Relaxed structures: MgSe

In MgSe, a fraction x of the Mg atoms was replaced by Be. Every composition used one cell of 16 atoms with 8 of these sites, and the atoms and the lattice relaxed.

Mg7BeSe8 (P3m1), relaxed in PBEsol (VASP):
{"group": "P3m1", "cell": {"a": 8.29, "c": 6.671}, "sites": [["Be", "1c", "2/3", "1/3", 0.0011], ["Mg", "1a", 0, 0, 0.4966], ["Mg", "3d", 0.1677, 0.3355, 0.9982], ["Mg", "3d", 0.5055, 0.0111, 0.5014], ["Se", "1a", 0, 0, 0.8793], ["Se", "1c", "2/3", "1/3", 0.338], ["Se", "3d", 0.1689, 0.3377, 0.3829], ["Se", "3d", 0.5156, 0.0312, 0.8881]]}

MgBeSe2 (Pmc21), relaxed in r2SCAN (VASP):
{"group": "Pmc2_1", "cell": {"a": 3.873, "b": 6.909, "c": 6.416}, "sites": [["Be", "2b", 0.5, 0.1572, 0.0013], ["Mg", "2a", 0, 0.3258, 0.502], ["Se", "2a", 0, 0.3137, 0.9019], ["Se", "2b", 0.5, 0.1352, 0.3517]]}

MgBeSe2 (Pmc21), relaxed in PBEsol (VASP):
{"group": "Pmc2_1", "cell": {"a": 3.846, "b": 6.907, "c": 6.389}, "sites": [["Be", "2b", 0.5, 0.1579, 0.0009], ["Mg", "2a", 0, 0.3252, 0.5019], ["Se", "2a", 0, 0.3132, 0.9041], ["Se", "2b", 0.5, 0.1321, 0.3499]]}

MgBe3Se4 (P63mc), relaxed in PBEsol (VASP):
{"group": "P6_3mc", "cell": {"a": 7.547, "c": 6.184}, "sites": [["Be", "6c", 0.1617, 0.3234, 0.5009], ["Mg", "2b", "1/3", "2/3", 0.0058], ["Se", "2b", "1/3", "2/3", 0.4154], ["Se", "6c", 0.1539, 0.3078, 0.8632]]}
